Relaxed structures: MgNiSi

In MgNiSi, one Ni atom in 8 was replaced by Al, Cu or Au. All runs used one cell of 24 atoms, in which the atoms and the lattice relaxed.

MgNiSi (P4/nmm), relaxed in r2SCAN+rVV10:
{"group": "P4/nmm", "origin": 2, "cell": {"a": 3.848, "c": 5.987}, "sites": [["Mg", "2c", 0.25, 0.25, 0.3271], ["Ni", "2a", 0.25, 0.75, 0], ["Si", "2c", 0.25, 0.25, 0.787]]}

MgNiSi (P4/nmm), relaxed in HSE06:
{"group": "P4/nmm", "origin": 2, "cell": {"a": 3.903, "c": 5.894}, "sites": [["Mg", "2c", 0.25, 0.25, 0.3257], ["Ni", "2a", 0.25, 0.75, 0], ["Si", "2c", 0.25, 0.25, 0.7934]]}

MgNiSi (P4/nmm), relaxed in HSEsol:
{"group": "P4/nmm", "origin": 2, "cell": {"a": 3.873, "c": 5.866}, "sites": [["Mg", "2c", 0.25, 0.25, 0.3256], ["Ni", "2a", 0.25, 0.75, 0], ["Si", "2c", 0.25, 0.25, 0.7941]]}

Al substituting for Ni in MgNiSi (P4/nmm), 1 in 8, relaxed in r2SCAN:
{"group": "I-4m2", "cell": {"a": 7.7, "c": 12.237}, "sites": [["Al", "2a", 0, 0, 0], ["Mg", "8i", 0, 0.2413, 0.3401], ["Mg", "8i", 0, 0.258, 0.8296], ["Ni", "2b", 0, 0, 0.5], ["Ni", "4f", 0, 0.5, 0.0059], ["Ni", "8g", 0.2421, 0.2421, 0], ["Si", "8i", 0, 0.2539, 0.6001], ["Si", "8i", 0, 0.2594, 0.1189]]}

Al substituting for Ni in MgNiSi (P4/nmm), 1 in 8, relaxed in PBEsol:
{"group": "I-4m2", "cell": {"a": 7.679, "c": 12.226}, "sites": [["Al", "2a", 0, 0, 0], ["Mg", "8i", 0, 0.2402, 0.3393], ["Mg", "8i", 0, 0.2578, 0.8284], ["Ni", "2b", 0, 0, 0.5], ["Ni", "4f", 0, 0.5, 0.0059], ["Ni", "8g", 0.2418, 0.2418, 0], ["Si", "8i", 0, 0.2542, 0.5997], ["Si", "8i", 0, 0.2605, 0.1192]]}

Al substituting for Ni in MgNiSi (P4/nmm), 1 in 8, relaxed in r2SCAN+rVV10:
{"group": "I-4m2", "cell": {"a": 7.677, "c": 12.225}, "sites": [["Al", "2a", 0, 0, 0], ["Mg", "8i", 0, 0.2413, 0.34], ["Mg", "8i", 0, 0.2577, 0.8294], ["Ni", "2b", 0, 0, 0.5], ["Ni", "4f", 0, 0.5, 0.0058], ["Ni", "8g", 0.2423, 0.2423, 0], ["Si", "8i", 0, 0.254, 0.6006], ["Si", "8i", 0, 0.2595, 0.1192]]}

Al substituting for Ni in MgNiSi (P4/nmm), 1 in 8, relaxed in HSE06:
{"group": "I-4m2", "cell": {"a": 7.726, "c": 12.197}, "sites": [["Al", "2a", 0, 0, 0], ["Mg", "8i", 0, 0.2405, 0.3402], ["Mg", "8i", 0, 0.2587, 0.8289], ["Ni", "2b", 0, 0, 0.5], ["Ni", "4f", 0, 0.5, 0.0072], ["Ni", "8g", 0.2406, 0.2406, 0], ["Si", "8i", 0, 0.2543, 0.5971], ["Si", "8i", 0, 0.2602, 0.1189]]}

Al substituting for Ni in MgNiSi (P4/nmm), 1 in 8, relaxed in HSEsol:
{"group": "I-4m2", "cell": {"a": 7.671, "c": 12.134}, "sites": [["Al", "2a", 0, 0, 0], ["Mg", "8i", 0, 0.2401, 0.3404], ["Mg", "8i", 0, 0.2586, 0.829], ["Ni", "2b", 0, 0, 0.5], ["Ni", "4f", 0, 0.5, 0.0072], ["Ni", "8g", 0.2405, 0.2405, 0], ["Si", "8i", 0, 0.2544, 0.5965], ["Si", "8i", 0, 0.2608, 0.1187]]}

Cu substituting for Ni in MgNiSi (P4/nmm), 1 in 8, relaxed in r2SCAN:
{"group": "I-4m2", "cell": {"a": 7.736, "c": 12.013}, "sites": [["Cu", "2a", 0, 0, 0], ["Mg", "8i", 0, 0.2483, 0.3371], ["Mg", "8i", 0, 0.2502, 0.8363], ["Ni", "2b", 0, 0, 0.5], ["Ni", "4f", 0, 0.5, 0.0001], ["Ni", "8g", 0.2496, 0.2496, 0.5], ["Si", "8i", 0, 0.251, 0.6052], ["Si", "8i", 0, 0.2553, 0.1089]]}

Cu substituting for Ni in MgNiSi (P4/nmm), 1 in 8, relaxed in PBEsol:
{"group": "I-4m2", "cell": {"a": 7.713, "c": 12.009}, "sites": [["Cu", "2a", 0, 0, 0], ["Mg", "8i", 0, 0.2481, 0.336], ["Mg", "8i", 0, 0.2503, 0.8351], ["Ni", "2b", 0, 0, 0.5], ["Ni", "4f", 0, 0.5, 0], ["Ni", "8g", 0.2499, 0.2499, 0.5], ["Si", "8i", 0, 0.2509, 0.6051], ["Si", "8i", 0, 0.2553, 0.1089]]}

Cu substituting for Ni in MgNiSi (P4/nmm), 1 in 8, relaxed in r2SCAN+rVV10:
{"group": "I-4m2", "cell": {"a": 7.712, "c": 12.001}, "sites": [["Cu", "2a", 0, 0, 0], ["Mg", "8i", 0, 0.2483, 0.3369], ["Mg", "8i", 0, 0.2501, 0.8361], ["Ni", "2b", 0, 0, 0.5], ["Ni", "4f", 0, 0.5, 0.5], ["Ni", "8g", 0.2495, 0.2495, 0.5], ["Si", "8i", 0, 0.2509, 0.6056], ["Si", "8i", 0, 0.2552, 0.1093]]}

Cu substituting for Ni in MgNiSi (P4/nmm), 1 in 8, relaxed in HSE06:
{"group": "I-4m2", "cell": {"a": 7.775, "c": 11.956}, "sites": [["Cu", "2a", 0, 0, 0], ["Mg", "8i", 0, 0.2478, 0.3372], ["Mg", "8i", 0, 0.2505, 0.8357], ["Ni", "2b", 0, 0, 0.5], ["Ni", "4f", 0, 0.5, 0.0008], ["Ni", "8g", 0.2494, 0.2494, 0], ["Si", "8i", 0, 0.2512, 0.6021], ["Si", "8i", 0, 0.257, 0.1086]]}

Cu substituting for Ni in MgNiSi (P4/nmm), 1 in 8, relaxed in HSEsol:
{"group": "I-4m2", "cell": {"a": 7.717, "c": 11.889}, "sites": [["Cu", "2a", 0, 0, 0], ["Mg", "8i", 0, 0.2476, 0.3373], ["Mg", "8i", 0, 0.2503, 0.8359], ["Ni", "2b", 0, 0, 0.5], ["Ni", "4f", 0, 0.5, 0.0008], ["Ni", "8g", 0.2494, 0.2494, 0], ["Si", "8i", 0, 0.2512, 0.6018], ["Si", "8i", 0, 0.2568, 0.108]]}

Au substituting for Ni in MgNiSi (P4/nmm), 1 in 8, relaxed in r2SCAN:
{"group": "I-4m2", "cell": {"a": 7.813, "c": 12.042}, "sites": [["Au", "2a", 0, 0, 0], ["Mg", "8i", 0, 0.2414, 0.3396], ["Mg", "8i", 0, 0.2575, 0.8337], ["Ni", "2b", 0, 0, 0.5], ["Ni", "4f", 0, 0.5, 0.0028], ["Ni", "8g", 0.2484, 0.2484, 0], ["Si", "8i", 0, 0.2515, 0.602], ["Si", "8i", 0, 0.2658, 0.115]]}

Au substituting for Ni in MgNiSi (P4/nmm), 1 in 8, relaxed in PBEsol:
{"group": "I-4m2", "cell": {"a": 7.786, "c": 12.039}, "sites": [["Au", "2a", 0, 0, 0], ["Mg", "8i", 0, 0.2407, 0.3386], ["Mg", "8i", 0, 0.2571, 0.8324], ["Ni", "2b", 0, 0, 0.5], ["Ni", "4f", 0, 0.5, 0.0024], ["Ni", "8g", 0.2479, 0.2479, 0], ["Si", "8i", 0, 0.2515, 0.6017], ["Si", "8i", 0, 0.2661, 0.1151]]}

Au substituting for Ni in MgNiSi (P4/nmm), 1 in 8, relaxed in r2SCAN+rVV10:
{"group": "I-4m2", "cell": {"a": 7.785, "c": 12.034}, "sites": [["Au", "2a", 0, 0, 0], ["Mg", "8i", 0, 0.2411, 0.3394], ["Mg", "8i", 0, 0.2572, 0.8334], ["Ni", "2b", 0, 0, 0.5], ["Ni", "4f", 0, 0.5, 0.0028], ["Ni", "8g", 0.2483, 0.2483, 0], ["Si", "8i", 0, 0.2516, 0.6024], ["Si", "8i", 0, 0.2658, 0.1154]]}

Au substituting for Ni in MgNiSi (P4/nmm), 1 in 8, relaxed in HSE06:
{"group": "I-4m2", "cell": {"a": 7.835, "c": 12.002}, "sites": [["Au", "2a", 0, 0, 0], ["Mg", "8i", 0, 0.2405, 0.3397], ["Mg", "8i", 0, 0.258, 0.8329], ["Ni", "2b", 0, 0, 0.5], ["Ni", "4f", 0, 0.5, 0.0036], ["Ni", "8g", 0.2456, 0.2456, 0], ["Si", "8i", 0, 0.2514, 0.599], ["Si", "8i", 0, 0.2671, 0.115]]}

Au substituting for Ni in MgNiSi (P4/nmm), 1 in 8, relaxed in HSEsol:
{"group": "I-4m2", "cell": {"a": 7.776, "c": 11.94}, "sites": [["Au", "2a", 0, 0, 0], ["Mg", "8i", 0, 0.2402, 0.3399], ["Mg", "8i", 0, 0.258, 0.8328], ["Ni", "2b", 0, 0, 0.5], ["Ni", "4f", 0, 0.5, 0.0037], ["Ni", "8g", 0.2451, 0.2451, 0], ["Si", "8i", 0, 0.2515, 0.5983], ["Si", "8i", 0, 0.2672, 0.1149]]}
